Relaxed structures: NiCo2O4

One point defect at a time was put into NiCo2O4: O vacancy; Ni vacancy; Co-on-Ni antisite. The perfect cell has 28 atoms. Its lattice was held, and the atoms relaxed.

NiCo2O4 (I41/amd), spin-polarized, relaxed in r2SCAN:
{"group": "I4_1/amd", "origin": 2, "cell": {"a": 5.666, "c": 8.013}, "sites": [["Co", "8c", 0, 0, 0], ["Ni", "4b", 0, 0.25, 0.375], ["O", "16h", 0, 0.0258, 0.7626]]}

A neutral O vacancy in NiCo2O4 (I41/amd), 28-atom cell, spin-polarized, relaxed in r2SCAN:
27
Lattice="4.0044 -4.0064 -0.1246 4.0044 4.0064 -0.1246 0.2492 0 8.0089" pbc="T T T"
O 3.839 -2.055 0.048
Co 1.979 -1.978 0.019
O 6.063 0.17 -0.021
Ni 3.053 0.983 0.905
O 3.953 -3.895 1.795
Co 6.087 0.045 1.834
Co 4.023 -2.02 1.898
O 5.961 -1.893 1.889
O 4.181 -0.109 2.024
Ni 1.221 -1.133 2.817
O 6.028 -0.153 3.749
O 4.28 -1.902 3.803
Co 4.155 -0.026 3.896
O 4.079 1.888 3.945
Co 2.154 1.974 3.899
O 2.244 0.052 4.002
Ni 3.141 -2.987 4.879
O 4.087 0.102 5.807
O 2.3 1.888 5.776
Co 2.183 -0.007 5.93
Co 4.198 2.009 5.867
O 2.084 -1.894 6.08
O 0.273 -0.083 6.103
Ni 5.251 -1.028 6.876
O 2.099 -0.049 7.834
O 4.299 2.153 7.765
Co 4.218 -3.971 7.881

A neutral O vacancy in NiCo2O4 (I41/amd), 28-atom cell, spin-polarized, relaxed in PBEsol:
27
Lattice="3.9829 -3.9848 -0.1239 3.9829 3.9848 -0.1239 0.2478 0 7.9657" pbc="T T T"
Co 3.979 -3.98 -0.115
O 3.853 -2.083 0.023
Co 2.001 -1.999 0.011
O 6.07 0.134 -0.046
Ni 3.022 0.993 0.921
O 3.93 -3.873 1.784
Co 6.055 0.055 1.801
Co 3.99 -2.011 1.865
O 5.934 -1.887 1.907
O 4.153 -0.105 1.963
Ni 1.166 -1.076 2.864
O 5.995 -0.102 3.699
O 4.205 -1.892 3.755
Co 4.11 -0.004 3.849
O 4.031 1.891 3.932
Co 2.119 1.988 3.899
O 2.219 0.078 3.988
Ni 3.128 -2.975 4.886
O 4.066 0.1 5.745
O 2.275 1.891 5.793
Co 4.174 1.994 5.844
Co 2.176 -0.006 5.906
O 2.075 -1.886 6.024
O 0.286 -0.097 6.079
Ni 5.19 -0.991 6.827
O 4.325 2.097 7.742
O 2.132 -0.098 7.811

A neutral Ni vacancy in NiCo2O4 (I41/amd), 28-atom cell, spin-polarized, relaxed in r2SCAN:
{"group": "P-4m2", "cell": {"a": 5.666, "c": 8.013}, "sites": [["Co", "4j", 0, 0.2497, 0.3733], ["Co", "4k", 0.2437, 0.5, 0.1262], ["Ni", "1c", 0.5, 0.5, 0.5], ["Ni", "2g", 0, 0.5, 0.7601], ["O", "4j", 0, 0.2261, 0.6149], ["O", "4j", 0, 0.2814, 0.1426], ["O", "4k", 0.2244, 0.5, 0.3646], ["O", "4k", 0.279, 0.5, 0.888]]}

A neutral Ni vacancy in NiCo2O4 (I41/amd), 28-atom cell, spin-polarized, relaxed in PBEsol:
{"group": "P-4m2", "cell": {"a": 5.635, "c": 7.97}, "sites": [["Co", "4j", 0, 0.2504, 0.3733], ["Co", "4k", 0.2452, 0.5, 0.126], ["Ni", "1c", 0.5, 0.5, 0.5], ["Ni", "2g", 0, 0.5, 0.7528], ["O", "4j", 0, 0.2243, 0.6138], ["O", "4j", 0, 0.2833, 0.1428], ["O", "4k", 0.2247, 0.5, 0.3642], ["O", "4k", 0.2751, 0.5, 0.889]]}

A neutral Co-on-Ni antisite in NiCo2O4 (I41/amd), 28-atom cell, spin-polarized, relaxed in r2SCAN (doubtful: the run may have ended in a false, metastable or unconverged electronic or spin state):
{"group": "P-4m2", "cell": {"a": 5.666, "c": 8.013}, "sites": [["Co", "1a", 0, 0, 0], ["Co", "4j", 0, 0.2495, 0.3785], ["Co", "4k", 0.2538, 0.5, 0.1198], ["Ni", "1c", 0.5, 0.5, 0.5], ["Ni", "2g", 0, 0.5, 0.7299], ["O", "4j", 0, 0.2146, 0.6132], ["O", "4j", 0, 0.2615, 0.1449], ["O", "4k", 0.22, 0.5, 0.3772], ["O", "4k", 0.2577, 0.5, 0.8751]]}

A neutral Co-on-Ni antisite in NiCo2O4 (I41/amd), 28-atom cell, spin-polarized, relaxed in PBEsol (doubtful):
{"group": "P-4m2", "cell": {"a": 5.635, "c": 7.97}, "sites": [["Co", "1a", 0, 0, 0], ["Co", "4j", 0, 0.2502, 0.3752], ["Co", "4k", 0.2505, 0.5, 0.125], ["Ni", "1c", 0.5, 0.5, 0.5], ["Ni", "2g", 0, 0.5, 0.7484], ["O", "4j", 0, 0.2241, 0.6119], ["O", "4j", 0, 0.274, 0.1369], ["O", "4k", 0.2244, 0.5, 0.362], ["O", "4k", 0.2756, 0.5, 0.8876]]}
